Relaxed structures from a DFT study of interstitial Mg in HfSiO4 (I41/amd)

They can include metastable forms and reference structures, such as a clean host or a free molecule. Learned potentials proposed many of the starting structures, and made any amorphous part.

A periodic cell (Hf16MgO64Si16, charge +2), relaxed in r2SCAN:
97
Lattice="6.5812 -6.5812 5.9708 6.5812 6.5812 5.9708 -6.5812 -6.5812 5.9708" pbc="T T T"
O -1.214 -1.718 2.631
O 1.231 -1.495 2.613
Si 0.005 -1.628 3.714
Hf 3.34 1.657 3.744
O 3.3 -2.878 4.149
O 3.315 -0.449 4.115
O 0.058 -2.858 4.769
O -0.031 -0.412 4.793
Hf 0.023 -4.937 5.196
Si 3.289 -1.644 5.228
O -2.059 -4.865 5.55
O 2.064 -4.955 5.641
O 4.474 -4.94 5.614
O 2.06 1.624 5.573
O 4.499 1.647 5.631
O -4.556 -5.073 5.889
O 2.067 -1.644 6.295
O 4.504 -1.641 6.301
Si -3.146 -4.861 6.71
Si 3.276 -4.944 6.723
Hf -0.004 -1.655 6.709
Hf 6.573 -1.642 6.718
Si 3.259 1.633 6.687
Hf 6.411 4.791 6.652
O -0.036 -6.161 7.119
O 6.365 -6.151 7.145
O -0.011 -3.728 7.114
O 6.459 -3.703 7.104
O 6.578 0.411 7.112
O 6.608 2.831 7.117
Mg -4.942 -6.427 7.447
O -3.089 -6.151 7.77
O 3.309 -6.162 7.8
O -3.182 -3.703 7.816
O 3.285 -3.73 7.805
O 3.26 0.425 7.778
O 3.252 2.847 7.774
Hf 3.268 -8.232 8.22
Si -0.003 -4.943 8.195
Si 6.423 -4.863 8.209
Hf 3.278 -1.656 8.208
Si 6.588 1.609 8.197
Hf -3.14 -8.37 8.269
O -1.168 -8.276 8.63
O 1.233 -8.22 8.614
O 5.343 -1.663 8.633
O 7.78 -1.666 8.612
O -1.229 -1.641 8.617
O 1.207 -1.644 8.624
O 7.834 -5.075 9.024
O 5.36 1.634 9.245
O 1.21 -4.955 9.278
O -1.202 -4.941 9.303
O 7.794 1.618 9.284
O 5.335 -4.869 9.369
Hf 3.313 1.633 9.639
Si 0.048 -8.244 9.711
Hf 3.252 -4.938 9.723
Si 6.568 -1.665 9.699
Si -0.015 -1.643 9.691
Hf 9.856 1.605 9.714
O 3.244 -9.476 10.12
O 3.298 -7.027 10.11
O 3.216 -2.859 10.147
O 9.821 -2.879 10.108
O 3.307 -0.412 10.126
O 9.849 -0.445 10.114
O 0.032 -9.46 10.78
O 0.005 -7.027 10.775
O -0.028 -2.878 10.769
O 6.612 -2.895 10.769
O -0.039 -0.449 10.804
O 6.556 -0.447 10.78
Hf -0.071 -11.502 11.172
Si 3.287 -8.245 11.19
Hf 0.001 -4.977 11.174
Si 9.805 -1.664 11.177
Si 3.27 -1.629 11.203
Hf 6.539 -4.949 11.253
O 2.06 -4.962 11.607
O 4.493 -4.945 11.644
O 2.075 -8.249 12.278
O 4.513 -8.245 12.256
O 4.487 -1.72 12.287
O 11.021 -1.696 12.259
O 8.621 -1.64 12.275
O 2.042 -1.496 12.303
Si 3.266 -4.971 12.693
Hf 6.586 -1.651 12.671
O 6.594 -6.157 13.112
O 6.602 -3.733 13.115
O 3.276 -6.171 13.778
O 3.245 -3.75 13.773
Hf 3.283 -8.222 14.171
Si 6.595 -4.948 14.201
O 7.793 -4.957 15.315
O 5.355 -4.934 15.258

A periodic cell (Hf16MgO64Si16), relaxed in r2SCAN:
97
Lattice="6.5812 -6.5812 5.9708 6.5812 6.5812 5.9708 -6.5812 -6.5812 5.9708" pbc="T T T"
O -1.232 -1.907 2.575
O 1.189 -1.67 2.572
Si 0.115 -2.715 3.275
Hf 3.303 1.631 3.715
O 3.236 -2.887 4.132
O 3.289 -0.448 4.116
O 0.043 -2.877 4.888
O -0.058 -0.285 4.931
Si 3.286 -1.66 5.199
Hf 0.018 -5 5.255
O -2.074 -4.934 5.642
O 4.535 -4.932 5.647
O 2.107 1.649 5.635
O 4.511 1.602 5.598
O -4.52 -4.97 5.659
O 2.097 -5.008 5.684
O 4.52 -1.652 6.269
O 2.096 -1.642 6.294
Hf 0.011 -1.566 6.606
Hf 6.596 4.937 6.581
Si 3.332 -4.972 6.732
Si -3.291 -4.941 6.716
Hf 6.589 -1.513 6.723
Si 3.324 1.598 6.697
O 6.584 2.856 6.886
O -0.012 -6.147 7.134
O 0.021 -3.7 7.126
O 6.628 -3.66 7.088
O 6.608 0.527 7.144
O 6.501 -6.164 7.268
O -3.287 -6.16 7.79
O 3.415 -6.194 7.823
O -3.301 -3.717 7.779
O 3.289 -3.743 7.8
O 3.286 0.4 7.777
O 3.312 2.815 7.771
Hf 3.22 -8.338 8.127
Hf -3.321 -8.231 8.196
Si -0.003 -4.904 8.191
Si 6.647 -4.818 8.192
Hf 3.291 -1.64 8.17
Si 6.638 1.83 8.278
O -1.227 -8.225 8.613
O 1.217 -8.173 8.622
O -1.211 -1.592 8.572
O 1.243 -1.582 8.585
O 5.373 -1.635 8.608
O 7.811 -1.626 8.617
O 1.229 -4.955 9.257
O -1.215 -4.92 9.266
O 5.382 -4.879 9.264
O 7.825 -4.868 9.287
O 7.875 1.327 9.323
O 5.333 1.461 9.292
Mg 5.443 -6.817 9.375
Si 0.011 -1.583 9.629
Si -0.015 -8.203 9.692
Hf 3.232 -4.844 9.718
Si 6.588 -1.633 9.692
Hf 3.332 1.607 9.704
Hf 9.861 1.602 9.704
O 3.242 -9.45 10.084
O 3.518 -7.018 10.084
O 9.881 -2.881 10.09
O 3.285 -2.84 10.093
O 9.924 -0.452 10.098
O 3.295 -0.43 10.1
O 0.022 -2.822 10.672
O 0.013 -9.414 10.761
O -0.011 -6.988 10.77
O 6.58 -2.852 10.769
O 6.559 -0.465 10.825
O -0.005 -0.386 10.757
Hf 0.007 -11.453 11.173
Si 3.311 -8.248 11.173
Hf -0.003 -4.921 11.178
Si 9.876 -1.668 11.159
Si 3.299 -1.63 11.177
Hf 6.642 -4.907 11.296
O 2.104 -4.976 11.562
O 4.517 -4.856 11.596
O 2.077 -8.156 12.22
O 8.656 -1.668 12.25
O 11.081 -1.665 12.241
O 2.074 -1.62 12.229
O 4.503 -8.3 12.259
O 4.495 -1.662 12.271
Si 3.303 -4.939 12.672
Hf 6.553 -1.633 12.667
O 6.622 -3.672 13.136
O 6.609 -6.101 13.167
O 3.371 -6.164 13.73
O 3.222 -3.731 13.757
Hf 3.312 -8.226 14.153
Si 6.601 -4.886 14.22
O 5.373 -4.873 15.273
O 7.818 -4.892 15.286

A periodic cell (Hf16MgO64Si16, charge -2), relaxed in r2SCAN:
97
Lattice="6.5812 -6.5812 5.9708 6.5812 6.5812 5.9708 -6.5812 -6.5812 5.9708" pbc="T T T"
O -1.22 -1.625 2.641
O 1.223 -1.62 2.637
Si 0.003 -1.643 3.708
Hf 3.257 1.64 3.979
O 3.278 -2.847 4.108
O 3.336 -0.443 4.186
O 0.036 -2.871 4.771
O -0.01 -0.451 4.79
Hf 0.176 -4.94 5.234
Si 3.299 -1.675 5.233
O 4.519 -4.943 5.372
O -4.634 -4.938 5.513
O -2.005 -4.943 5.564
O 2.222 -4.938 5.63
O 2.079 1.64 5.771
O 4.509 1.641 5.802
O 4.508 -1.722 6.314
O 2.083 -1.603 6.293
Hf 0.03 -1.668 6.685
Hf 6.577 -1.659 6.709
Hf 6.578 4.945 6.708
Si 3.526 -4.938 6.77
Si 3.286 1.64 6.856
O 0.212 -6.201 7.104
O 6.582 -6.134 7.118
O 0.207 -3.68 7.105
O 6.586 -3.74 7.126
Si -2.279 -4.942 7.167
O 6.595 0.412 7.161
O 6.596 2.872 7.161
Mg 8.225 -4.933 7.466
O 3.083 -6.201 7.819
O -3.296 -6.137 7.8
Si 5.569 -4.936 7.758
O -3.293 -3.742 7.796
O 3.075 -3.68 7.822
O 3.293 0.399 7.872
O 3.292 2.882 7.872
Hf -3.286 -8.219 8.217
Hf 3.261 -8.211 8.24
Si -0.239 -4.941 8.154
Hf 3.26 -1.669 8.24
Si 6.567 1.642 8.227
O 1.208 -8.276 8.632
O -1.218 -8.162 8.612
O -1.219 -1.719 8.612
O 5.36 -1.672 8.613
O 7.804 -1.677 8.608
O 1.207 -1.604 8.63
O 1.07 -4.943 9.295
O 5.364 1.642 9.29
O 7.81 1.641 9.286
O 5.298 -4.942 9.36
O 7.925 -4.939 9.415
O -1.228 -4.935 9.553
Si -0.008 -8.207 9.693
Hf 3.115 -4.941 9.691
Si -0.008 -1.675 9.692
Si 6.584 -1.656 9.678
Hf 9.885 1.642 9.674
Hf 3.264 1.642 9.848
O 3.303 -9.43 10.136
O 3.299 -0.451 10.135
O 9.858 -0.452 10.078
O 3.254 -7.009 10.152
O 3.257 -2.872 10.153
O 9.913 -2.856 10.154
O -0.042 -9.438 10.741
O -0.04 -0.444 10.739
O 6.619 -0.428 10.742
O 0.009 -7.033 10.817
O 0.014 -2.847 10.817
O 6.57 -2.848 10.76
Hf 0.035 -11.524 10.947
Hf 6.608 -4.94 11.05
Si 3.288 -8.236 11.217
Hf -0.01 -4.94 11.219
Si 3.288 -1.643 11.217
Si 9.88 -1.626 11.202
O 2.063 -4.94 11.611
O 4.509 -4.94 11.605
O 2.067 -8.257 12.286
O 4.512 -8.254 12.282
O 8.665 -1.696 12.265
O 2.068 -1.624 12.288
O 4.512 -1.622 12.283
O 11.091 -1.582 12.282
Si 3.307 -4.94 12.669
Hf 6.611 -1.631 12.657
O 6.581 -6.181 13.024
O 6.583 -3.698 13.025
O 3.278 -6.17 13.735
O 3.278 -3.709 13.734
Si 6.587 -4.94 14.042
Hf 3.295 -8.242 14.184
O 5.364 -4.94 15.095
O 7.795 -4.942 15.127

A periodic cell (Hf16MgO64Si16, charge -4, atomic moments summing to 1.4 μB), relaxed in r2SCAN:
97
Lattice="6.5812 -6.5812 5.9708 6.5812 6.5812 5.9708 -6.5812 -6.5812 5.9708" pbc="T T T"
O -1.114 -2.011 2.583
O 1.252 -1.698 2.581
Si 0.21 -2.796 3.256
Hf 3.227 1.613 3.705
O 3.234 -2.896 4.127
O 3.26 -0.461 4.082
O 0.05 -2.954 4.867
O 0.035 -0.382 5.007
Hf -0.017 -5.122 5.207
Si 3.269 -1.655 5.178
O 4.46 -4.976 5.612
O -4.514 -4.924 5.64
O -2.083 -4.935 5.639
O 2.05 -4.947 5.603
O 2.114 1.593 5.618
O 4.513 1.586 5.569
O 4.503 -1.612 6.227
O 2.094 -1.644 6.28
Hf 0.011 -1.605 6.625
Hf 6.598 4.962 6.588
Si -3.306 -4.945 6.706
Si 3.252 -4.918 6.697
Hf 6.548 -1.556 6.745
Si 3.339 1.62 6.679
O 6.563 2.836 6.872
O -0.008 -6.153 7.103
O 6.565 -6.152 7.116
O 0.009 -3.722 7.122
O 6.504 -3.715 7.077
O 6.617 0.499 7.119
O 3.302 -3.626 7.681
O -3.299 -6.179 7.756
O 3.155 -6.079 7.789
O -3.327 -3.741 7.795
O 3.262 0.42 7.767
O 3.349 2.818 7.757
Hf -3.286 -8.255 8.163
Hf 3.303 -8.219 8.165
Si 0.026 -4.918 8.205
Hf 3.29 -1.604 8.164
Si 6.665 1.779 8.242
Si 6.272 -4.822 8.328
O 5.34 -1.449 8.541
O -1.254 -8.23 8.647
O 1.19 -8.148 8.649
O 7.734 -1.792 8.617
O -1.259 -1.638 8.599
O 1.217 -1.579 8.565
O -1.243 -4.961 9.231
O 7.717 -4.969 9.261
O 1.232 -4.926 9.278
O 7.863 1.191 9.304
O 5.34 1.48 9.276
Mg 5.523 -6.945 9.47
Hf 3.718 -4.798 9.522
O 5.663 -3.607 9.51
Si -0.007 -1.608 9.617
Si -0.022 -8.217 9.708
Si 6.47 -1.96 9.71
Hf 3.314 1.649 9.67
Hf 9.851 1.583 9.689
O 3.248 -2.799 10.041
O 3.25 -9.449 10.115
O 3.545 -7.007 10.14
O 9.852 -2.893 10.122
O 9.9 -0.478 10.068
O 3.276 -0.389 10.126
O 0.022 -2.823 10.672
O 0.007 -0.401 10.721
O -0.006 -9.441 10.769
O -0.029 -7.014 10.792
O 6.411 -0.6 10.776
O 7.079 -2.798 11.041
Hf 0.065 -4.933 11.133
Si 3.297 -8.237 11.189
Hf 6.613 -4.881 11.226
Si 9.882 -1.658 11.176
Si 3.308 -1.635 11.157
Hf -0.013 -11.495 11.261
O 2.065 -4.984 11.633
O 4.543 -4.816 11.628
O 2.064 -8.181 12.249
O 2.093 -1.637 12.224
O 11.135 -1.646 12.194
O 4.486 -8.325 12.28
O 4.509 -1.728 12.254
O 8.734 -1.497 12.305
Si 3.288 -4.954 12.647
Hf 6.651 -1.654 12.699
O 6.569 -6.135 13.202
O 6.573 -3.682 13.21
O 3.378 -6.19 13.712
O 3.228 -3.766 13.778
Hf 3.253 -8.247 14.17
Si 6.578 -4.92 14.243
O 5.351 -4.918 15.3
O 7.811 -4.909 15.292

A periodic cell (Hf16MgO64Si16, charge -3, atomic moments summing to 0.8 μB), relaxed in r2SCAN:
97
Lattice="6.5812 -6.5812 5.9708 6.5812 6.5812 5.9708 -6.5812 -6.5812 5.9708" pbc="T T T"
Mg 1.645 1.644 1.493
O -1.232 -1.623 2.65
O 1.208 -1.627 2.646
Si -0.007 -1.645 3.712
Hf 3.255 1.64 3.969
O 3.278 -2.85 4.112
O 3.335 -0.439 4.192
O 0.028 -2.873 4.776
O -0.013 -0.448 4.791
Hf 0.179 -4.94 5.24
Si 3.3 -1.675 5.233
O 4.519 -4.942 5.373
O -4.63 -4.939 5.512
O -2.007 -4.941 5.564
O 2.224 -4.938 5.626
O 2.077 1.641 5.765
O 4.507 1.642 5.799
O 4.506 -1.721 6.315
O 2.084 -1.606 6.291
Hf 0.029 -1.668 6.692
Hf 6.583 -1.661 6.714
Hf 6.584 4.945 6.713
Si 3.523 -4.939 6.77
Si 3.283 1.641 6.851
O 0.223 -6.193 7.103
O 6.585 -6.128 7.119
O 0.22 -3.686 7.106
O 6.587 -3.748 7.123
Si -2.279 -4.941 7.168
O 6.602 0.419 7.16
O 6.603 2.865 7.161
O 3.071 -6.194 7.819
O -3.296 -6.131 7.803
Si 5.569 -4.938 7.757
O -3.294 -3.75 7.803
O 3.067 -3.687 7.822
O 3.287 0.404 7.871
O 3.286 2.877 7.871
Hf -3.292 -8.219 8.212
Hf 3.262 -8.21 8.233
Si -0.233 -4.941 8.155
Hf 3.261 -1.67 8.233
Si 6.574 1.641 8.229
O 1.207 -8.274 8.634
O -1.216 -8.16 8.61
O -1.216 -1.719 8.611
O 5.348 -1.673 8.621
O 7.79 -1.67 8.616
O 1.207 -1.605 8.633
O 1.067 -4.942 9.298
O 5.365 1.641 9.288
O 7.808 1.641 9.298
O 5.299 -4.942 9.36
O 7.921 -4.94 9.415
O -1.229 -4.936 9.551
Si -0.01 -8.206 9.692
Hf 3.112 -4.941 9.685
Si -0.009 -1.674 9.692
Si 6.574 -1.653 9.682
Hf 9.886 1.642 9.669
Hf 3.265 1.641 9.844
O 3.305 -9.432 10.135
O 3.262 -7.007 10.148
O 3.264 -2.873 10.148
O 3.303 -0.448 10.134
O 9.858 -0.449 10.084
O 9.914 -2.86 10.16
O -0.043 -9.442 10.734
O -0.042 -0.439 10.735
O 6.61 -0.426 10.748
O 0.011 -7.03 10.812
O 0.014 -2.851 10.812
O 6.568 -2.85 10.761
Hf 0.036 -11.522 10.956
Hf 6.606 -4.94 11.053
Si 3.298 -8.235 11.213
Hf -0.011 -4.94 11.226
Si 3.298 -1.646 11.213
Si 9.882 -1.625 11.203
O 2.064 -4.939 11.598
O 4.508 -4.94 11.607
O 2.082 -8.252 12.279
O 4.524 -8.257 12.274
O 8.666 -1.695 12.262
O 2.083 -1.629 12.28
O 4.524 -1.623 12.275
O 11.088 -1.581 12.285
Si 3.299 -4.94 12.667
Hf 6.61 -1.63 12.663
O 6.586 -6.176 13.024
O 6.587 -3.703 13.025
O 3.269 -6.164 13.735
O 3.269 -3.717 13.735
Si 6.59 -4.94 14.045
Hf 3.289 -8.242 14.18
O 5.366 -4.939 15.097
O 7.796 -4.941 15.13

A periodic cell (Hf16MgO64Si16, charge -1, atomic moments summing to 0.6 μB), relaxed in r2SCAN:
97
Lattice="6.5812 -6.5812 5.9708 6.5812 6.5812 5.9708 -6.5812 -6.5812 5.9708" pbc="T T T"
O -1.22 -1.627 2.642
O 1.22 -1.626 2.639
Si 0.001 -1.645 3.713
Hf 3.257 1.64 3.958
O 3.265 -2.852 4.114
O 3.331 -0.444 4.179
O 0.033 -2.87 4.786
O -0.009 -0.449 4.795
Hf 0.171 -4.94 5.201
Si 3.289 -1.674 5.234
O 4.511 -4.939 5.385
O -4.614 -4.939 5.523
O -1.975 -4.94 5.574
O 2.194 -4.941 5.655
O 4.524 1.641 5.75
O 2.094 1.642 5.76
O 4.501 -1.715 6.314
O 2.07 -1.617 6.296
Hf 6.572 -1.661 6.706
Hf 0.014 -1.638 6.691
Hf 6.572 4.944 6.707
Si 3.517 -4.94 6.781
Si 3.31 1.641 6.834
O 0.084 -6.177 7.134
O 6.582 -6.136 7.12
Si -2.362 -4.94 7.127
O 0.084 -3.703 7.134
O 6.581 -3.744 7.119
O 6.591 0.416 7.147
O 6.591 2.867 7.147
Mg 8.205 -4.941 7.468
O 3.072 -6.199 7.83
O -3.275 -6.144 7.795
Si 5.568 -4.941 7.756
O -3.274 -3.737 7.797
O 3.074 -3.681 7.83
O 3.312 0.403 7.858
O 3.312 2.879 7.857
Hf -3.29 -8.246 8.219
Hf 3.261 -8.21 8.243
Si -0.057 -4.94 8.212
Hf 3.261 -1.67 8.241
Si 6.569 1.641 8.22
O 1.198 -8.263 8.623
O -1.227 -8.193 8.613
O -1.227 -1.687 8.612
O 5.361 -1.671 8.613
O 7.801 -1.673 8.61
O 1.198 -1.617 8.623
O 1.141 -4.939 9.336
O 5.372 1.641 9.295
O 7.813 1.641 9.279
O -1.225 -4.941 9.396
O 5.328 -4.94 9.365
O 7.939 -4.94 9.411
Si -0.015 -8.211 9.691
Hf 3.196 -4.94 9.729
Si -0.015 -1.668 9.691
Si 6.582 -1.654 9.684
Hf 9.891 1.642 9.684
Hf 3.258 1.642 9.828
O 3.298 -9.437 10.135
O 9.913 -2.854 10.149
O 3.298 -0.443 10.135
O 9.847 -0.447 10.084
O 3.263 -7.011 10.157
O 3.264 -2.868 10.155
O -0.032 -9.434 10.748
O -0.033 -0.446 10.749
O -0.008 -7.016 10.796
O -0.009 -2.864 10.796
O 6.572 -2.85 10.765
O 6.614 -0.429 10.758
Hf 0.038 -11.521 10.957
Hf 6.626 -4.94 11.057
Si 3.284 -8.241 11.216
Hf 0.003 -4.94 11.223
Si 3.284 -1.639 11.216
Si 9.87 -1.625 11.204
O 2.065 -4.939 11.624
O 4.513 -4.94 11.604
O 2.064 -8.255 12.289
O 4.508 -8.254 12.283
O 8.652 -1.683 12.267
O 2.065 -1.626 12.289
O 4.507 -1.627 12.284
O 11.082 -1.582 12.285
Si 3.312 -4.94 12.675
Hf 6.595 -1.661 12.662
O 6.586 -6.175 13.024
O 6.586 -3.705 13.024
O 3.287 -6.166 13.743
O 3.287 -3.715 13.743
Si 6.59 -4.94 14.052
Hf 3.291 -8.215 14.187
O 5.371 -4.94 15.108
O 7.804 -4.94 15.129

A periodic cell (Hf16MgO64Si16, charge +1, atomic moments summing to 0.8 μB), relaxed in r2SCAN:
97
Lattice="6.5812 -6.5812 5.9708 6.5812 6.5812 5.9708 -6.5812 -6.5812 5.9708" pbc="T T T"
Mg 1.635 0.111 1.484
O 1.215 -1.54 2.621
O -1.234 -1.712 2.653
Si -0.005 -1.639 3.716
Hf 3.339 1.654 3.737
O 3.304 -0.438 4.13
O 3.301 -2.887 4.169
O 0.047 -2.864 4.782
O -0.028 -0.417 4.795
Hf 0.021 -4.942 5.198
Si 3.286 -1.644 5.225
O -2.064 -4.855 5.548
O 2.06 -4.955 5.644
O 4.473 -4.935 5.61
O 2.059 1.627 5.58
O 4.494 1.641 5.629
O -4.559 -5.078 5.885
O 2.066 -1.643 6.298
O 4.501 -1.636 6.303
Si -3.155 -4.852 6.71
Si 3.278 -4.943 6.719
Hf -0.005 -1.656 6.71
Hf 6.576 -1.638 6.713
Si 3.261 1.633 6.688
Hf 6.435 4.808 6.665
O -0.034 -6.152 7.115
O 6.35 -6.113 7.145
O -0.016 -3.725 7.122
O 6.47 -3.684 7.111
O 6.581 0.395 7.121
O 6.599 2.797 7.11
O 3.307 -6.152 7.803
O -3.08 -6.115 7.772
O -3.195 -3.684 7.807
O 3.289 -3.726 7.797
O 3.26 0.424 7.777
O 3.252 2.843 7.777
Hf 3.28 -8.23 8.204
Si -0.005 -4.942 8.199
Si 6.428 -4.851 8.209
Hf 3.279 -1.657 8.207
Si 6.586 1.601 8.198
Hf -3.161 -8.357 8.254
O -1.141 -8.255 8.626
O 1.253 -8.217 8.622
O 5.341 -1.661 8.636
O 7.779 -1.666 8.614
O -1.227 -1.635 8.616
O 1.208 -1.643 8.62
O 7.833 -5.077 9.033
O 1.213 -4.955 9.274
O -1.201 -4.936 9.307
O 5.359 1.623 9.25
O 7.789 1.61 9.29
O 5.338 -4.856 9.371
Hf 3.312 1.632 9.645
Si 0.056 -8.238 9.709
Hf 3.253 -4.943 9.721
Si 6.568 -1.664 9.701
Si -0.012 -1.643 9.694
Hf 9.855 1.622 9.702
O 3.243 -9.479 10.123
O 3.299 -7.025 10.113
O 3.227 -2.863 10.135
O 9.815 -2.876 10.109
O 3.303 -0.417 10.124
O 9.84 -0.441 10.108
O -0.028 -2.887 10.748
O 0.039 -9.457 10.779
O 0.015 -7.023 10.781
O 6.613 -2.898 10.766
O -0.028 -0.437 10.789
O 6.556 -0.445 10.777
Hf -0.069 -11.507 11.18
Si 3.288 -8.245 11.188
Hf 0.001 -4.96 11.187
Hf 6.541 -4.949 11.245
Si 9.798 -1.657 11.18
Si 3.28 -1.64 11.202
O 2.066 -4.97 11.599
O 4.496 -4.957 11.639
O 2.076 -8.248 12.274
O 4.515 -8.244 12.252
O 4.509 -1.712 12.265
O 10.994 -1.675 12.264
O 8.601 -1.636 12.267
O 2.061 -1.543 12.297
Si 3.269 -4.98 12.691
Hf 6.575 -1.649 12.687
O 6.595 -6.157 13.112
O 6.603 -3.738 13.112
O 3.273 -6.186 13.768
O 3.257 -3.784 13.78
Hf 3.28 -8.219 14.175
Si 6.594 -4.948 14.201
O 7.796 -4.954 15.309
O 5.361 -4.941 15.26
